Crystal record: LiYPtSi (F-43m)

This crystal was modelled from LiYPtSn (F-43m) by replacing Sn by Si.

Method
r2SCAN: meta-GGA DFT (VASP), gave the structure
HSE06: hybrid DFT (VASP), at the r2SCAN geometry

Computing times, on virtual CPUs of a shared Intel Xeon server
Method | k-points | One run
r2SCAN (VASP) | 8×8×8 | not given
MS2 (GPAW) | 8×8×8 | 48 s on 2 CPUs
r2SCAN-L (VASP) | 8×8×8 | not given
HSE06 (VASP) | 4×4×4 | not given
B3LYP (PySCF) | 4×4×4 | not given
One run is the wall time to compute the 4-atom cell from scratch, at fixed geometry with those k-points, plus any analysis of its bands, orbitals and charges, which differs between methods.

Spin-orbit coupling is left out of the gap, though the crystal holds Pt. A mobility here is the drift mobility that phonons alone allow, with no impurities, defects or alloy disorder; a Hall mobility can be 0.6 to 2 times that. It is from the Boltzmann equation at the r2SCAN geometry, with bands fitted to a separate HSE06 run and spin–orbit coupling added. The phonons and couplings are PBEsol's, as the program for them takes no meta-GGA. The phonons are adjusted to match the speeds of sound and zone-centre vibrations of r2SCAN (VASP), and PBEsol's permittivity is lowered by a rule tuned to measured ones. In tests with r2SCAN the mobility was 0.7 to 1.2 times the highest measured one for the purest crystals (Si, Ge, GaAs and InP). Across 33 crystals this ratio was typically 1.3, as it was with PBEsol, and between 0.8 and 5 in four cases out of five. A change of under about 10% can be numerical. For holes, two kinds of valley lie so close in energy that HSE06's usual error could change the mobility greatly.

Properties
Property | r2SCAN | HSE06
Band gap (eV) | 1.13 | 1.28
Formation energy (eV/atom) | −0.890 | n/a
Volume per atom (Å³) | 16.64 | n/a
Electron mobility at 300 K (mean over directions), in cm²/(V s) | 43.3 | n/a

In r2SCAN the gap is indirect; the valence edge is mainly Y d and Pt p. The hybrid B3LYP in the program PySCF disagrees on the band gap, giving 1.84 eV.

Stability
At 0 K, r2SCAN finds no imaginary vibration at the zone centre.

Structure
The crystal is cubic (F-43m). Its primitive cell in POSCAR format:
LiYPtSi
1.0
0 3.2167 3.2167
3.2167 0 3.2167
3.2167 3.2167 0
Li Y Si Pt
1 1 1 1
Direct
0 0 0
0.75 0.75 0.75
0.25 0.25 0.25
0.5 0.5 0.5